Tetragonal Ca2Zn2OSe2F2 from first principles

Ca2Zn2OSe2F2 was built from Ba2Fe2OSe2F2 (I4/mmm) by replacing Fe by Zn, then replacing Ba by Ca.

How was it computed?
Our DFT code relaxed the cell in r2SCAN, with our DFT code's soft PAW datasets, plane waves to 500 eV, Gaussian smearing of 0.02 eV. That geometry also served for the hybrid HSE06 (VASP). A copy was also relaxed with PBEsol (our DFT code) and the machine-learned potential SevenNet-l3i5.

Computing times, on virtual CPUs of a shared AMD EPYC server
Method | k-points | One run
r2SCAN (our DFT code) | 6×6×6 | 33 s on 1 CPU
PBEsol (our DFT code) | 6×6×6 | 22 s on 1 CPU
TASK (VASP) | 6×6×6 | not given
HSE06 (VASP) | 3×3×3 | not given
sX-LDA (VASP) | 3×3×3 | not given
HSE06+BSE (VASP) | 6×6×6 | not given
SevenNet-l3i5 | n/a | under 1 s on 1 CPU
One run is the wall time to compute the 9-atom cell from scratch, at fixed geometry with those k-points, plus any analysis of its bands, orbitals and charges, which differs between methods. The time of a method with +BSE in its name includes its semilocal bands and screening, but not the run whose gap it borrows.

A machine-learned potential finds that this structure, once disturbed, distorts and gains at least 17 meV per atom.

Where are the atoms?
Tetragonal, I4/mmm (No. 139), with a = 3.988 Å, c = 18.187 Å
O 2a (0, 0, 0)
F 4d (0, 1/2, 1/4)
Zn 4c (0, 1/2, 0)
Se 4e (0, 0, 0.3968)
Ca 4e (0, 0, 0.1803)

Ca has 4 F at 2.36 Å; Zn has 2 O at 1.99 and 4 Se at 2.74 Å.

What is known of its stability?
At 0 K, r2SCAN finds it unstable, with imaginary vibration at the zone centre (down to 68i cm⁻¹).

What does the calculation predict?
Property | r2SCAN | HSE06 | PBEsol | SevenNet-l3i5
Band gap (eV) | 3.10 | 3.70 | 2.45 | n/a
Formation energy (eV/atom) | −2.338 | n/a | −2.119 | −2.076
Volume per atom (Å³) | 16.07 | n/a | 15.74 | 16.75
Bulk modulus (GPa) | n/a | n/a | 77 | 67
Harmonic-mean electron mass (m_e) | n/a | n/a | 0.348 | n/a
Mean electronic permittivity | 4.89 | n/a | 5.55 | n/a
Shear modulus (GPa) | n/a | n/a | 32 | 24
Debye temperature from elasticity (K) | n/a | n/a | 338 | 298
Highest TO phonon at Γ (cm⁻¹) | 501 | n/a | 494 | 433

In r2SCAN the valence edge is mainly Se p; the conduction edge is mainly Zn s. Excitons were added by the Bethe-Salpeter equation (HSE06+BSE, in VASP), on r2SCAN bands moved rigidly to the gap of HSE06. In tests, such excitons' binding energies lay 10 to 90% above those of published calculations. The ions are held still. In a polar crystal their screening weakens the real binding, at times severalfold if it is well under 1 eV. The equation's k-mesh and limited bands can put its refractive index 5% off, or 10% near the absorption edge. HSE06's gap is often 1 to 3 eV too narrow in a wide-gap crystal, and about 1 eV in a thin film, which puts the excitons too low by as much, and an index up to 15% too high. In HSE06+BSE, the lowest direct exciton's binding energy is 0.54 eV and the mean refractive index at 589 nm is 2.42. The binding energy counts from the smallest direct gap, and that exciton is dark or weak.